Relaxed structures: LuVO3

Films of LuVO3 with (001) faces were cut to different thicknesses. Each has the bulk's composition, and bare surfaces. The in-plane lattice was held at the bulk's, and all atoms relaxed.

LuVO3 (Pnma), spin-polarized, relaxed in r2SCAN:
{"group": "Pnma", "cell": {"a": 5.625, "b": 7.469, "c": 5.181}, "sites": [["Lu", "4c", 0.0741, 0.25, 0.4782], ["O", "4c", 0.05, 0.75, 0.1245], ["O", "8d", 0.1873, 0.5609, 0.6907], ["V", "4a", 0, 0, 0]]}

The (001) surface of LuVO3 (Pnma), 5.1 Å film, spin-polarized, relaxed in r2SCAN:
20
Lattice="5.6242 0 0 0 7.4726 0 0 0 17.4921" pbc="T T F"
O 1.842 0.271 6.677
O 1.842 3.465 6.677
O 0.161 5.604 6.931
V 0.161 3.773 7.394
V 0.161 7.436 7.394
Lu 2.953 1.868 7.553
Lu 2.364 5.604 7.678
O 5.187 1.868 7.822
O 3.912 4.179 8.371
O 3.912 7.03 8.371
O 1.1 4.179 9.121
O 1.1 7.03 9.121
O 2.375 1.868 9.67
Lu 5.176 5.604 9.814
Lu 0.141 1.868 9.939
V 2.973 3.773 10.098
V 2.973 7.436 10.098
O 2.974 5.604 10.561
O 4.654 0.271 10.815
O 4.654 3.465 10.815

The (001) surface of LuVO3 (Pnma), 5.1 Å film, spin-polarized, relaxed in PBEsol:
20
Lattice="5.5407 0 0 0 7.4777 0 0 0 17.4921" pbc="T T F"
O 1.835 0.23 6.682
O 1.835 3.508 6.682
O 0.143 5.608 6.966
Lu 2.876 1.869 7.541
V 0.142 3.806 7.47
V 0.142 7.41 7.47
Lu 2.343 5.608 7.562
O 5.123 1.869 7.808
O 3.861 4.193 8.381
O 3.861 7.024 8.381
O 1.091 4.193 9.111
O 1.091 7.024 9.111
O 2.353 1.869 9.684
Lu 5.113 5.608 9.93
Lu 0.106 1.869 9.951
V 2.913 3.806 10.022
V 2.913 7.41 10.022
O 2.914 5.608 10.526
O 4.606 0.23 10.81
O 4.606 3.508 10.81

The (001) surface of LuVO3 (Pnma), 7.7 Å film, spin-polarized, relaxed in r2SCAN:
30
Lattice="5.6242 0 0 0 7.4726 0 0 0 20.0583" pbc="T T F"
O 1.978 0.184 6.654
O 1.978 3.552 6.654
O 0.228 5.604 6.983
Lu 3.066 1.868 7.355
V 0.203 3.782 7.435
V 0.203 7.426 7.435
Lu 2.475 5.604 7.513
O 5.34 1.868 7.673
O 3.983 4.211 8.461
O 3.983 6.997 8.461
O 1.078 4.177 9.123
O 1.078 7.032 9.123
O 2.504 1.868 9.371
Lu 5.205 5.604 9.897
V 2.812 0 10.029
V 2.812 3.736 10.029
Lu 0.419 1.868 10.161
O 3.12 5.604 10.688
O 4.546 0.441 10.935
O 4.546 3.296 10.935
O 1.641 0.475 11.597
O 1.641 3.261 11.597
O 0.284 5.604 12.385
Lu 3.15 1.868 12.545
V 5.421 0.046 12.623
V 5.421 3.69 12.623
Lu 2.559 5.604 12.703
O 5.396 1.868 13.075
O 3.646 3.921 13.405
O 3.646 7.288 13.405

The (001) surface of LuVO3 (Pnma), 7.7 Å film, spin-polarized, relaxed in PBEsol:
30
Lattice="5.5407 0 0 0 7.4777 0 0 0 20.0583" pbc="T T F"
O 1.938 0.183 6.677
O 1.938 3.556 6.677
O 0.208 5.608 6.978
Lu 3.029 1.869 7.363
V 0.197 3.796 7.466
Lu 2.444 5.608 7.518
V 0.197 7.421 7.466
O 5.275 1.869 7.711
O 3.939 4.215 8.483
O 3.939 7.002 8.483
O 1.082 4.201 9.125
O 1.082 7.016 9.125
O 2.474 1.869 9.368
Lu 5.134 5.608 9.927
V 2.77 0 10.029
V 2.77 3.739 10.029
Lu 0.407 1.869 10.132
O 3.066 5.608 10.691
O 4.459 0.462 10.934
O 4.459 3.277 10.934
O 1.602 0.476 11.575
O 1.602 3.263 11.575
O 0.265 5.608 12.348
Lu 3.096 1.869 12.541
V 5.344 0.057 12.592
V 5.344 3.682 12.592
Lu 2.512 5.608 12.696
O 5.332 1.869 13.08
O 3.603 3.921 13.381
O 3.603 7.295 13.381

The (001) surface of LuVO3 (Pnma), 10.3 Å film, spin-polarized, relaxed in r2SCAN:
40
Lattice="5.6242 0 0 0 7.4726 0 0 0 22.6244" pbc="T T F"
O 1.918 0.183 6.644
O 1.918 3.554 6.644
O 0.171 5.604 7.004
Lu 3.015 1.868 7.344
V 0.149 3.783 7.423
V 0.149 7.426 7.423
Lu 2.41 5.604 7.543
O 5.293 1.868 7.688
O 3.918 4.182 8.452
O 3.918 7.026 8.452
O 1.003 4.129 9.133
O 1.003 7.08 9.133
O 2.496 1.868 9.368
Lu 5.169 5.604 9.871
V 2.802 0.003 10.041
V 2.802 3.733 10.041
Lu 0.359 1.868 10.057
O 3.071 5.604 10.673
O 4.526 0.5 11.018
O 4.526 3.237 11.018
O 1.714 0.5 11.606
O 1.714 3.237 11.606
O 0.259 5.604 11.952
V 5.614 0.003 12.583
Lu 3.171 1.868 12.567
V 5.614 3.733 12.583
Lu 2.357 5.604 12.753
O 5.308 1.868 13.256
O 3.815 4.129 13.491
O 3.815 7.08 13.491
O 1.106 4.182 14.172
O 1.106 7.026 14.172
O 2.481 1.868 14.937
Lu 5.223 5.604 15.081
V 2.961 3.783 15.202
V 2.961 7.426 15.202
Lu 0.203 1.868 15.28
O 2.983 5.604 15.621
O 4.73 0.183 15.98
O 4.73 3.554 15.98

The (001) surface of LuVO3 (Pnma), 10.3 Å film, spin-polarized, relaxed in PBEsol:
40
Lattice="5.5407 0 0 0 7.4777 0 0 0 22.6244" pbc="T T F"
O 1.893 0.181 6.673
O 1.893 3.557 6.673
O 0.174 5.608 7.025
Lu 2.993 1.869 7.37
V 0.164 3.79 7.465
Lu 2.404 5.608 7.535
V 0.164 7.427 7.465
O 5.239 1.869 7.725
O 3.879 4.182 8.474
O 3.879 7.035 8.474
O 1.011 4.139 9.159
O 1.011 7.077 9.159
O 2.45 1.869 9.379
Lu 5.073 5.608 9.884
V 2.754 0.012 10.05
V 2.754 3.727 10.05
Lu 0.33 1.869 10.056
O 2.995 5.608 10.669
O 4.404 0.503 11.018
O 4.404 3.236 11.018
O 1.633 0.503 11.606
O 1.633 3.236 11.606
O 0.225 5.608 11.955
V 5.524 0.012 12.575
Lu 3.1 1.869 12.568
V 5.524 3.727 12.575
Lu 2.303 5.608 12.741
O 5.221 1.869 13.245
O 3.781 4.139 13.465
O 3.781 7.077 13.465
O 1.108 4.182 14.15
O 1.108 7.035 14.15
O 2.469 1.869 14.9
Lu 5.174 5.608 15.089
V 2.934 3.79 15.159
V 2.934 7.427 15.159
Lu 0.223 1.869 15.254
O 2.944 5.608 15.599
O 4.664 0.181 15.951
O 4.664 3.557 15.951
